Hf2Nb2CN3 (Pm)

The starting structure is that of NbN (Fm-3m), with 1/2 of the Nb replaced by Hf and 1/4 of the N replaced by C in one ordered arrangement.

Method
The geometry is from r2SCAN (VASP, 520 eV cutoff) under symmetry constraints. Values from PBEsol (VASP) and the machine-learned potential PET-OMat-S follow a separate relaxation.

Computing times, on virtual CPUs of a shared Intel Xeon server
Method | k-points | One run
r2SCAN (VASP) | 7×12×7 | 5.4 min on 2 CPUs
PBEsol (VASP) | 7×12×7 | 4.4 min on 1 CPU
SCAN (VASP) | 7×12×7 | 9.8 min on 1 CPU
PET-OMat-S | n/a | under 1 s on 1 CPU
One run is the wall time to compute the 8-atom cell from scratch, at fixed geometry with those k-points, plus any analysis of its bands, orbitals and charges, which differs between methods.

The formation energy's elemental references include diamond-cubic C. The density of states is a broadened average over interpolated bands, and can be 20% or more from the value at the Fermi level itself. The k-mesh alone can make changes of about 3% in the density of states, so its trend here is hardly resolved.

Structure
The crystal is monoclinic (Pm). Its primitive cell in POSCAR format:
Hf2Nb2CN3
1.0
5.5091 0 -0.0221
0 3.1678 0
-1.8837 0 5.2255
C N Nb Hf
1 3 2 2
Direct
0.4991 0.5 0.9884
0.0021 0 0.9991
0.5034 0 0.5136
0.9961 0.5 0.5003
0.7208 0 0.2447
0.2778 0.5 0.246
0.2509 0 0.748
0.7497 0.5 0.7598

Properties
Formation energy (eV/atom): r2SCAN gives −1.493, PBEsol gives −1.458, PET-OMat-S gives −1.294
Volume per atom (Å³): r2SCAN gives 11.38, PBEsol gives 11.12, PET-OMat-S gives 11.57
Bulk modulus (GPa): PET-OMat-S gives 255
Density of states at E_F (states/eV per atom): r2SCAN gives 0.25, PBEsol gives 0.31

It has no band gap in r2SCAN, and the states at the Fermi level are mainly Nb d.

Stability
At 0 K, PET-OMat-S finds no imaginary vibration in a supercell of 16 atoms.